Relaxed structures: Ru2Al3

In Ru2Al3, one Al atom in 27 (next to 9 Al and 5 Ru) was replaced by Ni or As. All runs used one cell of 45 atoms, in which the atoms and the lattice relaxed.

Ru2Al3 (I4/mmm), relaxed in r2SCAN+rVV10:
{"group": "I4/mmm", "cell": {"a": 3.071, "c": 14.257}, "sites": [["Al", "2a", 0, 0, 0], ["Al", "4e", 0, 0, 0.194], ["Ru", "4e", 0, 0, 0.3943]]}

Ru2Al3 (I4/mmm), relaxed in HISS:
{"group": "I4/mmm", "cell": {"a": 3.05, "c": 14.252}, "sites": [["Al", "2a", 0, 0, 0], ["Al", "4e", 0, 0, 0.1929], ["Ru", "4e", 0, 0, 0.3941]]}

Ni substituting for Al (next to 9 Al and 5 Ru) in Ru2Al3 (I4/mmm), 1 in 27, relaxed in r2SCAN:
{"group": "I4mm", "cell": {"a": 9.187, "c": 14.337}, "sites": [["Al", "2a", 0, 0, 0.3366], ["Al", "2a", 0, 0, 0.5301], ["Al", "8c", 0.1581, 0.1581, 0.0274], ["Al", "8c", 0.1696, 0.1696, 0.8314], ["Al", "8c", 0.1699, 0.1699, 0.6386], ["Al", "8d", 0, 0.3301, 0.1408], ["Al", "8d", 0, 0.3318, 0.3348], ["Al", "8d", 0, 0.3342, 0.5284], ["Ni", "2a", 0, 0, 0.1267], ["Ru", "2a", 0, 0, 0.7232], ["Ru", "2a", 0, 0, 0.9252], ["Ru", "8c", 0.1635, 0.1635, 0.23], ["Ru", "8c", 0.1689, 0.1689, 0.4416], ["Ru", "8d", 0, 0.3328, 0.9388], ["Ru", "8d", 0, 0.3342, 0.7277]]}

Ni substituting for Al (next to 9 Al and 5 Ru) in Ru2Al3 (I4/mmm), 1 in 27, relaxed in PBEsol:
{"group": "I4mm", "cell": {"a": 9.172, "c": 14.318}, "sites": [["Al", "2a", 0, 0, 0.6701], ["Al", "2a", 0, 0, 0.8634], ["Al", "8c", 0.1578, 0.1578, 0.3606], ["Al", "8c", 0.1696, 0.1696, 0.1647], ["Al", "8c", 0.1701, 0.1701, 0.9719], ["Al", "8d", 0, 0.3298, 0.4743], ["Al", "8d", 0, 0.332, 0.6682], ["Al", "8d", 0, 0.3344, 0.8617], ["Ni", "2a", 0, 0, 0.4597], ["Ru", "2a", 0, 0, 0.0564], ["Ru", "2a", 0, 0, 0.2579], ["Ru", "8c", 0.1631, 0.1631, 0.5637], ["Ru", "8c", 0.1691, 0.1691, 0.775], ["Ru", "8d", 0, 0.3327, 0.2718], ["Ru", "8d", 0, 0.3342, 0.0611]]}

Ni substituting for Al (next to 9 Al and 5 Ru) in Ru2Al3 (I4/mmm), 1 in 27, relaxed in r2SCAN+rVV10:
{"group": "I4mm", "cell": {"a": 9.169, "c": 14.307}, "sites": [["Al", "2a", 0, 0, 0.67], ["Al", "2a", 0, 0, 0.8634], ["Al", "8c", 0.1581, 0.1581, 0.3609], ["Al", "8c", 0.1695, 0.1695, 0.1648], ["Al", "8c", 0.1699, 0.1699, 0.9718], ["Al", "8d", 0, 0.3302, 0.474], ["Al", "8d", 0, 0.3318, 0.6681], ["Al", "8d", 0, 0.3341, 0.8618], ["Ni", "2a", 0, 0, 0.4602], ["Ru", "2a", 0, 0, 0.0566], ["Ru", "2a", 0, 0, 0.2586], ["Ru", "8c", 0.1635, 0.1635, 0.5634], ["Ru", "8c", 0.1689, 0.1689, 0.7748], ["Ru", "8d", 0, 0.3328, 0.272], ["Ru", "8d", 0, 0.3342, 0.0611]]}

Ni substituting for Al (next to 9 Al and 5 Ru) in Ru2Al3 (I4/mmm), 1 in 27, relaxed in HSE06:
{"group": "I4mm", "cell": {"a": 9.147, "c": 14.346}, "sites": [["Al", "2a", 0, 0, 0.6695], ["Al", "2a", 0, 0, 0.8628], ["Al", "8c", 0.1577, 0.1577, 0.3597], ["Al", "8c", 0.1701, 0.1701, 0.1646], ["Al", "8c", 0.1703, 0.1703, 0.9725], ["Al", "8d", 0, 0.329, 0.4756], ["Al", "8d", 0, 0.3312, 0.6685], ["Al", "8d", 0, 0.3345, 0.8611], ["Ni", "2a", 0, 0, 0.4583], ["Ru", "2a", 0, 0, 0.0555], ["Ru", "2a", 0, 0, 0.2568], ["Ru", "8c", 0.1638, 0.1638, 0.5642], ["Ru", "8c", 0.169, 0.169, 0.7754], ["Ru", "8d", 0, 0.3327, 0.272], ["Ru", "8d", 0, 0.3344, 0.0608]]}

Ni substituting for Al (next to 9 Al and 5 Ru) in Ru2Al3 (I4/mmm), 1 in 27, relaxed in HISS:
{"group": "I4mm", "cell": {"a": 9.108, "c": 14.307}, "sites": [["Al", "2a", 0, 0, 0.6692], ["Al", "2a", 0, 0, 0.8625], ["Al", "8c", 0.1578, 0.1578, 0.3595], ["Al", "8c", 0.1701, 0.1701, 0.1647], ["Al", "8c", 0.1701, 0.1701, 0.9728], ["Al", "8d", 0, 0.3291, 0.4758], ["Al", "8d", 0, 0.3312, 0.6685], ["Al", "8d", 0, 0.3345, 0.8609], ["Ni", "2a", 0, 0, 0.4581], ["Ru", "2a", 0, 0, 0.0556], ["Ru", "2a", 0, 0, 0.2572], ["Ru", "8c", 0.164, 0.164, 0.5642], ["Ru", "8c", 0.1689, 0.1689, 0.7752], ["Ru", "8d", 0, 0.3328, 0.2719], ["Ru", "8d", 0, 0.3344, 0.0609]]}

As substituting for Al (next to 9 Al and 5 Ru) in Ru2Al3 (I4/mmm), 1 in 27, relaxed in r2SCAN:
{"group": "I4mm", "cell": {"a": 9.241, "c": 14.27}, "sites": [["Al", "2a", 0, 0, 0.6688], ["Al", "2a", 0, 0, 0.8602], ["Al", "8c", 0.1648, 0.1648, 0.9744], ["Al", "8c", 0.1656, 0.1656, 0.1684], ["Al", "8c", 0.17, 0.17, 0.3614], ["Al", "8d", 0, 0.3302, 0.8596], ["Al", "8d", 0, 0.3338, 0.6661], ["Al", "8d", 0, 0.3399, 0.471], ["As", "2a", 0, 0, 0.4699], ["Ru", "2a", 0, 0, 0.0648], ["Ru", "2a", 0, 0, 0.2764], ["Ru", "8c", 0.1638, 0.1638, 0.557], ["Ru", "8c", 0.1661, 0.1661, 0.7705], ["Ru", "8d", 0, 0.3328, 0.0623], ["Ru", "8d", 0, 0.3332, 0.2742]]}

As substituting for Al (next to 9 Al and 5 Ru) in Ru2Al3 (I4/mmm), 1 in 27, relaxed in PBEsol:
{"group": "I4mm", "cell": {"a": 9.23, "c": 14.242}, "sites": [["Al", "2a", 0, 0, 0.6687], ["Al", "2a", 0, 0, 0.8603], ["Al", "8c", 0.1648, 0.1648, 0.9745], ["Al", "8c", 0.1657, 0.1657, 0.1683], ["Al", "8c", 0.1696, 0.1696, 0.3612], ["Al", "8d", 0, 0.3303, 0.8595], ["Al", "8d", 0, 0.3339, 0.6662], ["Al", "8d", 0, 0.3394, 0.4711], ["As", "2a", 0, 0, 0.4703], ["Ru", "2a", 0, 0, 0.0649], ["Ru", "2a", 0, 0, 0.2757], ["Ru", "8c", 0.1638, 0.1638, 0.5574], ["Ru", "8c", 0.1661, 0.1661, 0.7704], ["Ru", "8d", 0, 0.3329, 0.0625], ["Ru", "8d", 0, 0.3333, 0.2739]]}

As substituting for Al (next to 9 Al and 5 Ru) in Ru2Al3 (I4/mmm), 1 in 27, relaxed in r2SCAN+rVV10:
{"group": "I4mm", "cell": {"a": 9.224, "c": 14.241}, "sites": [["Al", "2a", 0, 0, 0.6687], ["Al", "2a", 0, 0, 0.8603], ["Al", "8c", 0.1648, 0.1648, 0.9743], ["Al", "8c", 0.1656, 0.1656, 0.1684], ["Al", "8c", 0.17, 0.17, 0.3615], ["Al", "8d", 0, 0.3302, 0.8597], ["Al", "8d", 0, 0.3338, 0.6661], ["Al", "8d", 0, 0.3399, 0.4709], ["As", "2a", 0, 0, 0.4698], ["Ru", "2a", 0, 0, 0.0649], ["Ru", "2a", 0, 0, 0.2764], ["Ru", "8c", 0.1638, 0.1638, 0.5571], ["Ru", "8c", 0.1661, 0.1661, 0.7704], ["Ru", "8d", 0, 0.3328, 0.0624], ["Ru", "8d", 0, 0.3332, 0.2741]]}

As substituting for Al (next to 9 Al and 5 Ru) in Ru2Al3 (I4/mmm), 1 in 27, relaxed in HSE06:
{"group": "I4mm", "cell": {"a": 9.203, "c": 14.262}, "sites": [["Al", "2a", 0, 0, 0.6688], ["Al", "2a", 0, 0, 0.8593], ["Al", "8c", 0.1648, 0.1648, 0.9754], ["Al", "8c", 0.1655, 0.1655, 0.1685], ["Al", "8c", 0.1703, 0.1703, 0.3608], ["Al", "8d", 0, 0.3302, 0.8588], ["Al", "8d", 0, 0.334, 0.6661], ["Al", "8d", 0, 0.3396, 0.4716], ["As", "2a", 0, 0, 0.47], ["Ru", "2a", 0, 0, 0.0651], ["Ru", "2a", 0, 0, 0.2777], ["Ru", "8c", 0.1635, 0.1635, 0.5566], ["Ru", "8c", 0.1661, 0.1661, 0.7705], ["Ru", "8d", 0, 0.333, 0.0621], ["Ru", "8d", 0, 0.3331, 0.2744]]}

As substituting for Al (next to 9 Al and 5 Ru) in Ru2Al3 (I4/mmm), 1 in 27, relaxed in HISS:
{"group": "I4mm", "cell": {"a": 9.163, "c": 14.22}, "sites": [["Al", "2a", 0, 0, 0.6688], ["Al", "2a", 0, 0, 0.859], ["Al", "8c", 0.1649, 0.1649, 0.9756], ["Al", "8c", 0.1656, 0.1656, 0.1684], ["Al", "8c", 0.1707, 0.1707, 0.3608], ["Al", "8d", 0, 0.3303, 0.8587], ["Al", "8d", 0, 0.3341, 0.6661], ["Al", "8d", 0, 0.3397, 0.4717], ["As", "2a", 0, 0, 0.4698], ["Ru", "2a", 0, 0, 0.0654], ["Ru", "2a", 0, 0, 0.2785], ["Ru", "8c", 0.1634, 0.1634, 0.5564], ["Ru", "8c", 0.1661, 0.1661, 0.7705], ["Ru", "8d", 0, 0.333, 0.2744], ["Ru", "8d", 0, 0.333, 0.0621]]}
